Relaxed structures from a DFT study of diamond (Fd-3m) with B on 1.56% of the C sites (2.8×10²¹ cm⁻³); periodic array of neutral dopants, at the undoped r2SCAN lattice

They can include metastable forms, forms that only their symmetry keeps from distorting, and reference structures, such as a clean host or a free molecule. Many lattices were held, and may come from another functional.

A doped cell (1 B and 63 C atoms), relaxed in r2SCAN on the undoped crystal's lattice:
64
Lattice="7.1195 0 0 0 7.1195 0 0 0 7.1195" pbc="T T T"
C 4.007 0.446 0.442
C 0.44 0.45 0.446
C 2.227 2.226 0.442
C 5.788 2.228 0.442
C 0.455 4.003 0.446
C 4.008 4.008 0.442
C 2.231 5.779 0.446
C 5.784 5.794 0.446
C 3.116 1.336 1.331
C 6.679 1.341 1.337
C 1.336 3.113 1.337
C 4.899 3.118 1.331
C 3.122 4.898 1.337
C 6.679 4.898 1.331
C 1.336 6.675 1.331
C 4.893 6.675 1.337
C 2.227 0.446 2.222
C 5.788 0.446 2.223
C 0.448 2.227 2.222
C 4.007 2.227 2.223
C 2.227 4.007 2.223
C 5.788 4.008 2.222
C 0.448 5.787 2.223
C 4.007 5.787 2.223
C 1.336 1.341 3.108
C 4.898 1.336 3.114
C 3.116 3.118 3.114
C 6.679 3.113 3.108
C 1.336 4.898 3.114
C 4.893 4.898 3.108
C 3.122 6.675 3.108
C 6.679 6.675 3.114
C 4.008 0.446 4.003
C 0.455 0.451 3.999
C 2.227 2.228 4.003
C 5.788 2.226 4.003
C 0.44 4.003 3.999
C 4.007 4.008 4.003
C 2.231 5.794 3.999
C 5.784 5.779 3.999
C 3.122 1.341 4.894
C 6.678 1.335 4.894
C 1.336 3.119 4.894
C 4.893 3.113 4.894
C 3.116 4.898 4.894
C 6.655 4.875 4.87
C 1.36 6.699 4.87
C 4.899 6.675 4.894
C 2.231 0.45 5.775
C 5.784 0.45 5.79
C 0.448 2.227 5.782
C 4.007 2.227 5.782
C 2.231 4.003 5.79
C 5.784 4.003 5.775
B 0.448 5.787 5.782
C 4.007 5.787 5.782
C 1.336 1.335 6.671
C 4.893 1.341 6.671
C 3.122 3.113 6.671
C 6.679 3.119 6.671
C 1.36 4.875 6.694
C 4.899 4.898 6.671
C 3.116 6.675 6.671
C 6.655 6.699 6.694
